Relaxed structures: SiO2

In SiO2, one O atom in 16 (site 7 of 8) was replaced by N or F. All runs used one cell of 24 atoms, in which the atoms and the lattice relaxed.

SiO2 (P1), relaxed in PBEsol (GPAW):
24
Lattice="3.1023 -3.5026 -6.0647 -3.4165 3.449 -6.0393 3.3877 6.9796 0.0127" pbc="T T T"
Si 2.213 6.424 -10.542
O 3.46 5.919 -9.616
Si -1.379 2.223 -9.143
O 2.223 2.793 -8.448
O 0.291 4.584 -8.088
O 5.244 4.598 -8.094
O -0.251 1.97 -7.974
Si 0.874 3.113 -7.61
O 1.211 3.14 -6.025
O 6.164 3.154 -6.031
O -0.572 1.907 -4.512
O 4.381 1.921 -4.518
Si 0.676 2.961 -4.496
O 2.611 -0.07 -4.135
O 1.046 6.896 -4.116
O 0.142 4.382 -3.904
O 5.096 4.396 -3.91
Si 3.156 1.387 -3.583
O 1.924 2.456 -3.57
Si 1.59 8.352 -3.564
Si 0.472 5.74 -3.084
O 0.686 -0.67 -2.403
O 1.6 5.486 -1.915
Si 2.725 6.63 -1.552

N substituting for O (site 7 of 8) in SiO2 (P1), 1 in 16, spin-polarized, relaxed in PBEsol (GPAW):
24
Lattice="3.0989 -3.5505 -6.0172 -3.4605 3.4761 -6.0038 3.4122 7.0581 0.0372" pbc="T T T"
Si 2.225 6.452 -10.468
N 3.33 5.855 -9.305
Si -1.386 2.246 -9.174
O 2.188 2.858 -8.384
O -0.283 2.031 -7.973
O 0.23 4.648 -8.01
Si 0.825 3.173 -7.562
O 1.152 3.168 -5.974
O -0.275 9.977 -5.974
O 4.328 2.058 -4.452
O -0.623 2.005 -4.413
Si 0.639 3.041 -4.434
O 2.564 0.038 -4.108
O 5.345 4.525 -4.086
O 1.06 6.992 -4.033
O 0.11 4.484 -3.888
Si 3.119 1.475 -3.522
O 1.884 2.546 -3.496
Si 1.627 8.426 -3.424
Si 0.443 5.822 -3.035
O 4.047 6.142 -2.462
O 2.295 8.079 -1.954
O 1.55 5.516 -1.863
Si 2.782 6.56 -1.538

N substituting for O (site 7 of 8) in SiO2 (P1), 1 in 16, spin-polarized, relaxed in r2SCAN (VASP):
24
Lattice="3.0852 -3.5214 -5.9843 -3.43 3.4636 -5.9726 3.3846 7.012 0.0236" pbc="T T T"
O 2.788 6.444 -11.926
Si 2.195 6.432 -10.421
N 3.32 5.85 -9.279
Si -1.379 2.237 -9.127
O 2.2 2.825 -8.318
O -0.255 2.023 -7.969
O 0.247 4.601 -8.01
Si 0.837 3.149 -7.535
O 1.11 3.155 -5.956
O -0.621 2.012 -4.374
O 4.309 2.024 -4.438
Si 0.637 3.026 -4.423
O 2.54 0.022 -4.092
O 5.245 4.484 -4.042
O 1.045 6.96 -4
O 0.147 4.457 -3.862
Si 3.101 1.449 -3.533
O 1.88 2.508 -3.524
Si 1.614 8.383 -3.419
Si 0.452 5.787 -3.021
O 4.047 6.147 -2.417
O 2.278 8.036 -1.967
O 1.567 5.506 -1.873
Si 2.774 6.544 -1.529

F substituting for O (site 7 of 8) in SiO2 (P1), 1 in 16, spin-polarized, relaxed in PBEsol (GPAW) (doubtful):
24
Lattice="3.4479 -3.5077 -5.9232 -3.5104 3.5329 -5.8029 3.3617 6.83 -0.1061" pbc="T T T"
O 3.075 6.088 -11.602
Si 2.08 6.265 -10.329
F 2.853 5.799 -9.001
Si -1.411 2.198 -8.924
O 2.431 2.788 -8.39
O -0.059 1.987 -8.016
O 0.409 4.59 -7.979
Si 1.057 3.118 -7.585
O 1.387 3.116 -5.996
O 4.258 1.803 -4.69
Si 0.854 3.126 -4.454
O -0.361 2.039 -4.352
O 5.24 4.306 -4.319
O 2.259 0.066 -3.976
O 0.304 4.606 -4.05
O 1.088 7.161 -3.861
Si 3.117 1.41 -3.57
O 2.089 2.679 -3.46
Si -1.361 1.574 -3.126
Si 0.445 5.885 -3.051
O 4.168 5.462 -2.238
O -0.471 0.938 -1.864
O 1.487 5.492 -1.843
Si 2.927 6.196 -1.492

F substituting for O (site 7 of 8) in SiO2 (P1), 1 in 16, spin-polarized, relaxed in r2SCAN (VASP):
24
Lattice="3.4087 -3.4726 -5.8705 -3.4858 3.4908 -5.7561 3.3701 6.7939 -0.0971" pbc="T T T"
O 3.058 6.009 -11.492
Si 2.065 6.201 -10.245
Si -1.399 2.151 -8.878
F 2.797 5.75 -8.911
O 2.438 2.754 -8.289
O -0.038 1.953 -8.009
O 0.397 4.516 -7.938
Si 1.051 3.068 -7.534
O 1.318 3.055 -5.952
O 4.223 1.804 -4.646
Si 0.842 3.136 -4.414
O 5.227 4.275 -4.293
O -0.407 2.131 -4.231
O 0.389 4.639 -4.046
O 2.236 0.062 -3.948
O 1.097 7.183 -3.753
Si 3.085 1.397 -3.555
O 2.066 2.649 -3.454
Si -1.348 1.593 -3.02
Si 0.482 5.874 -3.016
O 4.199 5.427 -2.211
O -0.431 0.901 -1.835
O 1.534 5.467 -1.844
Si 2.965 6.136 -1.467
